Relaxed structures: IrSn2

In IrSn2, one Sn atom in 16 was replaced by Li, Ti or V. All runs used one cell of 24 atoms, in which the atoms and the lattice relaxed.

Li substituting for Sn in IrSn2 (Fm-3m), 1 in 16, relaxed in r2SCAN:
{"group": "F-43m", "cell": {"a": 12.688}, "sites": [["Ir", "16e", 0.125, 0.125, 0.625], ["Ir", "16e", 0.1288, 0.1288, 0.1288], ["Li", "4a", 0, 0, 0], ["Sn", "4b", 0, 0, 0.5], ["Sn", "4c", 0.25, 0.25, 0.25], ["Sn", "4d", 0.25, 0.25, 0.75], ["Sn", "24f", 0, 0, 0.2422], ["Sn", "24g", 0.0011, 0.25, 0.75]]}

Li substituting for Sn in IrSn2 (Fm-3m), 1 in 16, relaxed in PBEsol:
{"group": "F-43m", "cell": {"a": 12.652}, "sites": [["Ir", "16e", 0.125, 0.125, 0.625], ["Ir", "16e", 0.1288, 0.1288, 0.1288], ["Li", "4a", 0, 0, 0], ["Sn", "4b", 0, 0, 0.5], ["Sn", "4c", 0.25, 0.25, 0.25], ["Sn", "4d", 0.25, 0.25, 0.75], ["Sn", "24f", 0, 0, 0.2422], ["Sn", "24g", 0.0011, 0.25, 0.75]]}

Li substituting for Sn in IrSn2 (Fm-3m), 1 in 16, relaxed in HSE06:
{"group": "F-43m", "cell": {"a": 12.641}, "sites": [["Ir", "16e", 0.1252, 0.1252, 0.6252], ["Ir", "16e", 0.1289, 0.1289, 0.1289], ["Li", "4a", 0, 0, 0], ["Sn", "4b", 0, 0, 0.5], ["Sn", "4c", 0.25, 0.25, 0.25], ["Sn", "4d", 0.25, 0.25, 0.75], ["Sn", "24f", 0, 0, 0.2427], ["Sn", "24g", 0.0011, 0.25, 0.75]]}

Ti substituting for Sn in IrSn2 (Fm-3m), 1 in 16, relaxed in r2SCAN:
{"group": "F-43m", "cell": {"a": 12.679}, "sites": [["Ir", "16e", 0.1209, 0.1209, 0.1209], ["Ir", "16e", 0.1243, 0.1243, 0.6243], ["Sn", "4b", 0, 0, 0.5], ["Sn", "4c", 0.25, 0.25, 0.25], ["Sn", "4d", 0.25, 0.25, 0.75], ["Sn", "24f", 0, 0, 0.2468], ["Sn", "24g", 0.0005, 0.25, 0.25], ["Ti", "4a", 0, 0, 0]]}

Ti substituting for Sn in IrSn2 (Fm-3m), 1 in 16, relaxed in PBEsol:
{"group": "F-43m", "cell": {"a": 12.635}, "sites": [["Ir", "16e", 0.1209, 0.1209, 0.1209], ["Ir", "16e", 0.1243, 0.1243, 0.6243], ["Sn", "4b", 0, 0, 0.5], ["Sn", "4c", 0.25, 0.25, 0.25], ["Sn", "4d", 0.25, 0.25, 0.75], ["Sn", "24f", 0, 0, 0.2468], ["Sn", "24g", 0.0005, 0.25, 0.25], ["Ti", "4a", 0, 0, 0]]}

Ti substituting for Sn in IrSn2 (Fm-3m), 1 in 16, relaxed in HSE06:
{"group": "F-43m", "cell": {"a": 12.637}, "sites": [["Ir", "16e", 0.1208, 0.1208, 0.1208], ["Ir", "16e", 0.1243, 0.1243, 0.6243], ["Sn", "4b", 0, 0, 0.5], ["Sn", "4c", 0.25, 0.25, 0.25], ["Sn", "4d", 0.25, 0.25, 0.75], ["Sn", "24f", 0, 0, 0.2469], ["Sn", "24g", 0.0006, 0.25, 0.25], ["Ti", "4a", 0, 0, 0]]}

V substituting for Sn in IrSn2 (Fm-3m), 1 in 16, relaxed in r2SCAN:
{"group": "F-43m", "cell": {"a": 12.658}, "sites": [["Ir", "16e", 0.1178, 0.1178, 0.1178], ["Ir", "16e", 0.1241, 0.1241, 0.6241], ["Sn", "4b", 0, 0, 0.5], ["Sn", "4c", 0.25, 0.25, 0.25], ["Sn", "4d", 0.25, 0.25, 0.75], ["Sn", "24f", 0, 0, 0.2471], ["Sn", "24g", 0.0012, 0.25, 0.25], ["V", "4a", 0, 0, 0]]}

V substituting for Sn in IrSn2 (Fm-3m), 1 in 16, relaxed in PBEsol:
{"group": "F-43m", "cell": {"a": 12.616}, "sites": [["Ir", "16e", 0.1179, 0.1179, 0.1179], ["Ir", "16e", 0.1241, 0.1241, 0.6241], ["Sn", "4b", 0, 0, 0.5], ["Sn", "4c", 0.25, 0.25, 0.25], ["Sn", "4d", 0.25, 0.25, 0.75], ["Sn", "24f", 0, 0, 0.247], ["Sn", "24g", 0.0013, 0.25, 0.25], ["V", "4a", 0, 0, 0]]}

V substituting for Sn in IrSn2 (Fm-3m), 1 in 16, relaxed in HSE06:
{"group": "F-43m", "cell": {"a": 12.612}, "sites": [["Ir", "16e", 0.1176, 0.1176, 0.1176], ["Ir", "16e", 0.1239, 0.1239, 0.6239], ["Sn", "4b", 0, 0, 0.5], ["Sn", "4c", 0.25, 0.25, 0.25], ["Sn", "4d", 0.25, 0.25, 0.75], ["Sn", "24f", 0, 0, 0.2473], ["Sn", "24g", 0.0013, 0.25, 0.25], ["V", "4a", 0, 0, 0]]}
